Computed properties of BaTi2InO6 (Cm)

BaTi2InO6 was derived from BaTi2AlO6 (Cm; itself made from LaAlO3 by substitution) by replacing Al by In.

Structure relaxed by r2SCAN in the program VASP. Also run on that structure: the hybrid HSE06 (VASP). Relaxed separately: PBEsol (VASP) and the machine-learned potential SevenNet-l3i5.

Computing times, on virtual CPUs of a shared Intel Xeon server
Method | k-points | One run
r2SCAN (VASP) | 7×7×7 | 6.4 min on 16 CPUs
PBEsol (VASP) | 7×7×7 | 2.8 min on 16 CPUs
MS-PBEl (VASP) | 7×7×7 | 8.5 min on 12 CPUs
HSE06 (VASP) | 4×4×4 | 80 min on 16 CPUs
SevenNet-l3i5 | n/a | under 1 s on 1 CPU
One run is the wall time to compute the 10-atom cell from scratch, at fixed geometry with those k-points, plus any analysis of its bands, orbitals and charges, which differs between methods.

An atom moved by 1.0 Å as the cell relaxed, so its bonds may not be those that it was built with. The cell's proportions changed by 34% as it relaxed. The spins were started parallel, and another order may lie lower.

The crystal is monoclinic (Cm). Its primitive cell in POSCAR format:
BaTi2InO6
1.0
3.9119 -2.8499 4.7204
3.9119 2.8499 4.7204
-6.6019 0 -0.8776
O In Ti Ba
6 1 2 1
Direct
0.335 0.8368 0.2152
0.8368 0.335 0.2152
0.6207 0.1913 0.6427
0.1913 0.6207 0.6427
0.7407 0.7407 0.0997
0.2143 0.2143 0.0384
0.9859 0.9859 0.5633
0.5598 0.5598 0.9911
0.2288 0.2288 0.3191
0.7866 0.7866 0.7727

Ba has 7 O at 2.62 to 2.91 Å; Ti has 5 O at 1.74 to 2.00 Å; In has 4 O at 2.16 to 2.22 Å.

Property | r2SCAN | HSE06 | PBEsol | SevenNet-l3i5
Band gap (eV) | 0.64 | 1.13 | 0.12 | n/a
Formation energy (eV/atom) | −2.843 | n/a | −2.647 | −2.618
Spin moment per atom (μB) | 0.10 | 0.10 | 0.10 | n/a
Volume per atom (Å³) | 15.81 | n/a | 15.45 | 16.19
Harmonic-mean electron mass (m_e) | 1.349 | n/a | n/a | n/a

In r2SCAN the valence edge is mainly O p and In s; the conduction edge is mainly In s and O p.

At 0 K, SevenNet-l3i5 finds it unstable against strain.